Crystal record: MgHfNbAg (P4mm)

MgHfNbAg was modelled from MgHfZrAg (P4mm) by replacing Zr by Nb.

The geometry is from r2SCAN (VASP, 450 eV cutoff) under symmetry constraints. Single-point runs followed with the hybrid HSE06 (our DFT code) and RPA@r2SCAN (VASP). Values from PBEsol (VASP) follow a separate relaxation.

Computing times, on virtual CPUs of a shared AMD EPYC server
Method | k-points | One run
r2SCAN (VASP) | 11×11×4 | not given
PBEsol (VASP) | 11×11×4 | not given
TM (VASP) | 11×11×4 | not given
revTPSS (VASP) | 11×11×4 | not given
HSE06 (our DFT code) | 9×9×3 | 73 s on 2 CPUs
RPA@r2SCAN (VASP) | n/a | not given
PBEsol+DMFT (w2dynamics) | 18×18×6 | not given
One run is the wall time to compute the 4-atom cell from scratch, at fixed geometry with those k-points, plus any analysis of its bands, orbitals and charges, which differs between methods. The RPA's time for a cell covers about twenty starts of its program, on the primitive cell and several k-meshes, which count as one run. DMFT's k-points and times are for primitive cells, which can have fewer atoms, and one run covers its bands and all the iterations of its loop.

A machine-learned potential finds that this structure, once disturbed, distorts and gains at least 10 meV per atom. The RPA's numerical error is about 5 meV per atom in a crystal with a clear gap and 15 in one without, or at times three times that, so it doesn't resolve smaller differences. Optical values are for the mean permittivity over polarisations, from direct transitions, broadened by 0.1 eV or more, and lack excitons, local fields and phonons. They have a k-mesh of their own (28×28×10), which can leave them a few per cent off. Free electrons have Gaussian fillings of 0.2 eV here, and an assumed damping of 0.1 eV. In tests on known metals, the reflectance of orange or red light was typically 5 points off, but up to 30 in coloured ones such as copper and gold. In tests on known crystals, the index and extinction at 193 nm were typically 0.1 off, and at times 0.6. HSE06 tends to make a metal's bands too wide and its moments too large, so a GGA is often nearer to measurement. The density of states is a broadened average over interpolated bands, and can be 20% or more from the value at the Fermi level itself.

The crystal is tetragonal (P4mm). Its primitive cell in JSON:
{"lattice_angstrom": [[2.981, 0.0, 0.0], [0.0, 2.981, 0.0], [0.0, 0.0, 8.5841]], "species": ["Mg", "Nb", "Ag", "Hf"], "fractional": [[0.0, 0.0, 0.9839], [0.5, 0.5, 0.7194], [0.5, 0.5, 0.2104], [0.0, 0.0, 0.464]]}

Formation energy (eV/atom): r2SCAN gives 0.029, PBEsol gives 0.019, RPA@r2SCAN gives 0.052
Volume per atom (Å³): r2SCAN gives 19.07, PBEsol gives 18.63
Reflectance at 589 nm (%): r2SCAN gives 63.2, PBEsol gives 61.0
Refractive index at 589 nm: r2SCAN gives 2.46, PBEsol gives 2.52
Extinction coefficient at 193 nm: r2SCAN gives 1.91, PBEsol gives 1.97
Density of states at E_F (states/eV per atom): r2SCAN gives 0.64, HSE06 gives 0.42, PBEsol gives 0.72

It has no band gap in r2SCAN, and the states at the Fermi level are mainly Nb d and Hf d. It has none in HSE06 either. Dynamical mean-field theory (PBEsol+DMFT in w2dynamics; U = 3 eV and J = 0.48 eV on Nb d) describes the paramagnet at 600 K. Such results depend on U and J. The paramagnet is a Fermi liquid. It has a mass enhancement of 1.1 and no large unscreened d moment.

At 0 K, PBEsol finds no imaginary vibration at the zone centre. In r2SCAN it is unstable against its elements.